Orthorhombic Ag2NiSn from first principles

The starting structure is that of Ag3Sn (Pmmn), with 1/3 of the Ag replaced by Ni in one ordered arrangement.

How was it computed?
Structure relaxed by PBEsol in the program VASP. Relaxed separately: the machine-learned potential SevenNet-l3i5.

Computing times, on virtual CPUs of a shared server
Method | k-points | One run
PBEsol (VASP) | 9×8×7 | 3.9 min on 4 CPUs
SevenNet-l3i5 | n/a | under 1 s on 1 CPU
One run is the wall time to compute the 8-atom cell from scratch, at fixed geometry with those k-points, plus any analysis of its bands, orbitals and charges, which differs between methods.

The density of states is a broadened average over interpolated bands, and can be 20% or more from the value at the Fermi level itself. The properties listed below are for a state with no moment on Ni.

Where are the atoms?
The crystal is orthorhombic (Pmn21). Its primitive cell in extended XYZ format, in Å:
8
Lattice="4.5567 0 0 0 4.826 0 0 0 5.8622" pbc="T T T"
Ni 2.278 3.897 4.416
Ni 0 0.929 1.484
Ag 2.278 1.518 5.852
Ag 0 3.308 2.921
Ag 0 0.803 4.387
Ag 2.278 4.023 1.456
Sn 0 3.323 0.001
Sn 2.278 1.503 2.932

What is known of its stability?
At 0 K, SevenNet-l3i5 finds no imaginary vibration in a supercell of 64 atoms.

What does the calculation predict?
Method | Formation energy (eV/atom) | Volume per atom (Å³) | Bulk modulus (GPa) | Density of states at E_F (states/eV per atom)
PBEsol | 0.005 | 16.11 | n/a | 0.47
SevenNet-l3i5 | 0.006 | 17.13 | 104 | n/a

It has no band gap in PBEsol.